Relaxed structures: TiRu3Al2

In TiRu3Al2, every Ti atom was replaced by Nb, Mo or Ta. Each began in the structure of TiRu3Al2, and the atoms and the lattice relaxed within its symmetry.

TiRu3Al2 (Cmmm), relaxed in BEEF-vdW (VASP):
{"group": "Cmmm", "cell": {"a": 4.275, "b": 12.802, "c": 3.064}, "sites": [["Al", "4i", 0, 0.1653, 0], ["Ru", "2d", 0, 0, 0.5], ["Ru", "4j", 0, 0.3311, 0.5], ["Ti", "2b", 0, 0.5, 0]]}

TiRu3Al2 (Cmmm), relaxed in r2SCAN+SOC (our DFT code):
{"group": "Cmmm", "cell": {"a": 4.245, "b": 12.704, "c": 3.038}, "sites": [["Al", "4i", 0, 0.1655, 0], ["Ru", "2d", 0, 0, 0.5], ["Ru", "4j", 0, 0.3312, 0.5], ["Ti", "2b", 0, 0.5, 0]]}

TiRu3Al2 (Cmmm), relaxed in HSEsol (our DFT code):
{"group": "Cmmm", "cell": {"a": 4.198, "b": 12.552, "c": 3.012}, "sites": [["Al", "4i", 0, 0.1651, 0], ["Ru", "2d", 0, 0, 0.5], ["Ru", "4j", 0, 0.3311, 0.5], ["Ti", "2b", 0, 0.5, 0]]}

TiRu3Al2 (Cmmm), relaxed in HSE06 (our DFT code):
{"group": "Cmmm", "cell": {"a": 4.227, "b": 12.624, "c": 3.031}, "sites": [["Al", "4i", 0, 0.1649, 0], ["Ru", "2d", 0, 0, 0.5], ["Ru", "4j", 0, 0.3309, 0.5], ["Ti", "2b", 0, 0.5, 0]]}

TiRu3Al2 (Cmmm), relaxed in rev-vdW-DF2 (CP2K):
{"group": "Cmmm", "cell": {"a": 4.264, "b": 12.764, "c": 3.055}, "sites": [["Al", "4i", 0, 0.1652, 0], ["Ru", "2d", 0, 0, 0.5], ["Ru", "4j", 0, 0.3314, 0.5], ["Ti", "2b", 0, 0.5, 0]]}

NbRu3Al2 (Cmmm), relaxed in r2SCAN (our DFT code):
{"group": "Cmmm", "cell": {"a": 4.305, "b": 12.78, "c": 3.083}, "sites": [["Al", "4i", 0, 0.1671, 0], ["Nb", "2b", 0, 0.5, 0], ["Ru", "2d", 0, 0, 0.5], ["Ru", "4j", 0, 0.3314, 0.5]]}

NbRu3Al2 (Cmmm), relaxed in BEEF-vdW (VASP):
{"group": "Cmmm", "cell": {"a": 4.338, "b": 12.873, "c": 3.107}, "sites": [["Al", "4i", 0, 0.1666, 0], ["Nb", "2b", 0, 0.5, 0], ["Ru", "2d", 0, 0, 0.5], ["Ru", "4j", 0, 0.3312, 0.5]]}

NbRu3Al2 (Cmmm), relaxed in r2SCAN+SOC (our DFT code):
{"group": "Cmmm", "cell": {"a": 4.306, "b": 12.784, "c": 3.084}, "sites": [["Al", "4i", 0, 0.1671, 0], ["Nb", "2b", 0, 0.5, 0], ["Ru", "2d", 0, 0, 0.5], ["Ru", "4j", 0, 0.3314, 0.5]]}

NbRu3Al2 (Cmmm), relaxed in HSEsol (our DFT code):
{"group": "Cmmm", "cell": {"a": 4.283, "b": 12.637, "c": 3.041}, "sites": [["Al", "4i", 0, 0.167, 0], ["Nb", "2b", 0, 0.5, 0], ["Ru", "2d", 0, 0, 0.5], ["Ru", "4j", 0, 0.3318, 0.5]]}

NbRu3Al2 (Cmmm), relaxed in HSE06 (our DFT code):
{"group": "Cmmm", "cell": {"a": 4.309, "b": 12.707, "c": 3.059}, "sites": [["Al", "4i", 0, 0.1669, 0], ["Nb", "2b", 0, 0.5, 0], ["Ru", "2d", 0, 0, 0.5], ["Ru", "4j", 0, 0.3318, 0.5]]}

MoRu3Al2 (Cmmm), relaxed in PBEsol (our DFT code):
{"group": "Cmmm", "cell": {"a": 4.267, "b": 12.748, "c": 3.012}, "sites": [["Al", "4i", 0, 0.1668, 0], ["Mo", "2b", 0, 0.5, 0], ["Ru", "2d", 0, 0, 0.5], ["Ru", "4j", 0, 0.3335, 0.5]]}

MoRu3Al2 (Cmmm), relaxed in BEEF-vdW (VASP):
{"group": "Cmmm", "cell": {"a": 4.317, "b": 12.887, "c": 3.048}, "sites": [["Al", "4i", 0, 0.1665, 0], ["Mo", "2b", 0, 0.5, 0], ["Ru", "2d", 0, 0, 0.5], ["Ru", "4j", 0, 0.3332, 0.5]]}

MoRu3Al2 (Cmmm), relaxed in r2SCAN+SOC (our DFT code):
{"group": "Cmmm", "cell": {"a": 4.283, "b": 12.772, "c": 3.03}, "sites": [["Al", "4i", 0, 0.1673, 0], ["Mo", "2b", 0, 0.5, 0], ["Ru", "2d", 0, 0, 0.5], ["Ru", "4j", 0, 0.3341, 0.5]]}

MoRu3Al2 (Cmmm), relaxed in HSEsol (our DFT code):
{"group": "Cmmm", "cell": {"a": 4.24, "b": 12.595, "c": 3.014}, "sites": [["Al", "4i", 0, 0.168, 0], ["Mo", "2b", 0, 0.5, 0], ["Ru", "2d", 0, 0, 0.5], ["Ru", "4j", 0, 0.3358, 0.5]]}

MoRu3Al2 (Cmmm), relaxed in HSE06 (our DFT code):
{"group": "Cmmm", "cell": {"a": 4.266, "b": 12.658, "c": 3.033}, "sites": [["Al", "4i", 0, 0.168, 0], ["Mo", "2b", 0, 0.5, 0], ["Ru", "2d", 0, 0, 0.5], ["Ru", "4j", 0, 0.336, 0.5]]}

TaRu3Al2 (Cmmm), relaxed in PBEsol (our DFT code):
{"group": "Cmmm", "cell": {"a": 4.292, "b": 12.729, "c": 3.071}, "sites": [["Al", "4i", 0, 0.1667, 0], ["Ru", "2d", 0, 0, 0.5], ["Ru", "4j", 0, 0.3312, 0.5], ["Ta", "2b", 0, 0.5, 0]]}

TaRu3Al2 (Cmmm), relaxed in BEEF-vdW (VASP):
{"group": "Cmmm", "cell": {"a": 4.345, "b": 12.867, "c": 3.106}, "sites": [["Al", "4i", 0, 0.1664, 0], ["Ru", "2d", 0, 0, 0.5], ["Ru", "4j", 0, 0.331, 0.5], ["Ta", "2b", 0, 0.5, 0]]}

TaRu3Al2 (Cmmm), relaxed in r2SCAN+SOC (our DFT code):
{"group": "Cmmm", "cell": {"a": 4.31, "b": 12.771, "c": 3.08}, "sites": [["Al", "4i", 0, 0.1668, 0], ["Ru", "2d", 0, 0, 0.5], ["Ru", "4j", 0, 0.3314, 0.5], ["Ta", "2b", 0, 0.5, 0]]}

TaRu3Al2 (Cmmm), relaxed in HSEsol (our DFT code):
{"group": "Cmmm", "cell": {"a": 4.288, "b": 12.638, "c": 3.042}, "sites": [["Al", "4i", 0, 0.1668, 0], ["Ru", "2d", 0, 0, 0.5], ["Ru", "4j", 0, 0.3315, 0.5], ["Ta", "2b", 0, 0.5, 0]]}

TaRu3Al2 (Cmmm), relaxed in HSE06 (our DFT code):
{"group": "Cmmm", "cell": {"a": 4.315, "b": 12.707, "c": 3.061}, "sites": [["Al", "4i", 0, 0.1667, 0], ["Ru", "2d", 0, 0, 0.5], ["Ru", "4j", 0, 0.3315, 0.5], ["Ta", "2b", 0, 0.5, 0]]}

TaRu3Al2 (Cmmm), relaxed in rev-vdW-DF2 (CP2K):
{"group": "Cmmm", "cell": {"a": 4.329, "b": 12.819, "c": 3.095}, "sites": [["Al", "4i", 0, 0.1665, 0], ["Ru", "2d", 0, 0, 0.5], ["Ru", "4j", 0, 0.3315, 0.5], ["Ta", "2b", 0, 0.5, 0]]}
